ZrRhP (F-43m)

This crystal was built from ZrRhSb (F-43m) by replacing Sb by P.

How was it computed?
We optimised the atoms and lattice with plane-wave r2SCAN in our DFT code, keeping the symmetry. For comparison we relaxed it with PBEsol (our DFT code) and PBEsol+SOC (VASP).

Computing times, on virtual CPUs of a shared AMD EPYC server
Method | k-points | One run
r2SCAN (our DFT code) | 8×8×8 | 11 s on 1 CPU
PBEsol (our DFT code) | 8×8×8 | 8.9 s on 1 CPU
PBEsol+SOC (VASP) | 8×8×8 | not given
mBJ (VASP) | 8×8×8 | not given
MS0 (VASP) | 8×8×8 | not given
TPSSh (VASP) | 4×4×4 | not given
HSE06 (VASP) | 4×4×4 | not given
G0W0@PBEsol (VASP) | 5×5×5 | not given
RPA@r2SCAN (VASP) | n/a | not given
PBEsol+DMFT (w2dynamics) | 18×18×18 | not given
One run is the wall time to compute the 3-atom cell from scratch, at fixed geometry with those k-points, plus any analysis of its bands, orbitals and charges, which differs between methods. The RPA's time for a cell covers about twenty starts of its program, on the primitive cell and several k-meshes, which count as one run. DMFT's k-points and times are for primitive cells, which can have fewer atoms, and one run covers its bands and all the iterations of its loop.

The formation energy's elemental references include orthorhombic P. For the thermal conductivity, force constants were fitted to randomly displaced supercells, with k-meshes of their own, for the phonons' Boltzmann equation with three-phonon, four-phonon and isotope scattering. The crystal is perfect, ordered and at its 0 K volume, and conduction and scattering by electrons are left out. With r2SCAN or PBEsol, half of about 90 measured crystals came within a fifth and nine in ten within a factor of 2, not counting the softest and most anharmonic, for which no value is given. A learned potential lacks long-range dipole forces, and is typically 10 to 25% from DFT. A review of the runs doubts the band gap from G0W0@PBEsol (VASP), as the step to a band edge, which was taken from another method's bands, may not hold here.

Where are the atoms?
The crystal is cubic (F-43m). Its primitive cell in POSCAR format:
ZrRhP
1.0
0 2.9799 2.9799
2.9799 0 2.9799
2.9799 2.9799 0
Zr Rh P
1 1 1
Direct
0 0 0
0.75 0.75 0.75
0.5 0.5 0.5

What is known of its stability?
At 0 K, r2SCAN finds no imaginary vibration at the zone centre. The RPA's numerical error is about 5 meV per atom in a crystal with a clear gap and 15 in one without, or at times three times that, so it doesn't resolve smaller differences. In RPA@r2SCAN (VASP), at the r2SCAN geometry, this crystal's formation energy from the elements is −1.063 eV/atom.

What does the calculation predict?
Property | Method and value
Band gap (eV) | r2SCAN gives 1.61, PBEsol gives 1.43, PBEsol+SOC gives 1.39
Formation energy (eV/atom) | r2SCAN gives −1.189, PBEsol gives −1.089, PBEsol+SOC gives −1.078
Volume per atom (Å³) | r2SCAN gives 17.64, PBEsol gives 17.28, PBEsol+SOC gives 17.31
Mean lattice thermal conductivity at 300 K (W/(m K)) | r2SCAN gives 18.8, PBEsol gives 19.3

In r2SCAN the gap is indirect; the valence edge is mainly Zr d; the conduction edge is mainly Rh d and Zr d. Local-orbital BLYP in the program SIESTA disagrees on the volume per atom, giving 18.89 Å³. Dynamical mean-field theory (PBEsol+DMFT in w2dynamics; U = 4.5 eV and J = 0.67 eV on Rh d; a static U of 2 eV on P p) describes the paramagnet at 600 K. Such results depend on U and J, and a gap is typically 0.6 eV off. The paramagnet is an insulator, whose states are 30% Rh d just below the gap and 22% just above. It has a gap of about 1.4 eV and no large unscreened d moment.